Relaxed structures: InGa3Se4

In InGa3Se4, a fraction x of the In atoms was replaced by Al. Every composition used one cell of 24 atoms with 3 of these sites, and the atoms and the lattice relaxed.

AlGa3Se4 (P3m1), relaxed in PBE+D3(BJ) (GPAW):
{"group": "P3m1", "cell": {"a": 3.765, "c": 16.142}, "sites": [["Al", "1c", "2/3", "1/3", 0.3279], ["Ga", "1b", "1/3", "2/3", 0.6745], ["Ga", "1b", "1/3", "2/3", 0.8263], ["Ga", "1c", "2/3", "1/3", 0.1732], ["Se", "1b", "1/3", "2/3", 0.0988], ["Se", "1b", "1/3", "2/3", 0.3991], ["Se", "1c", "2/3", "1/3", 0.6004], ["Se", "1c", "2/3", "1/3", 0.8999]]}
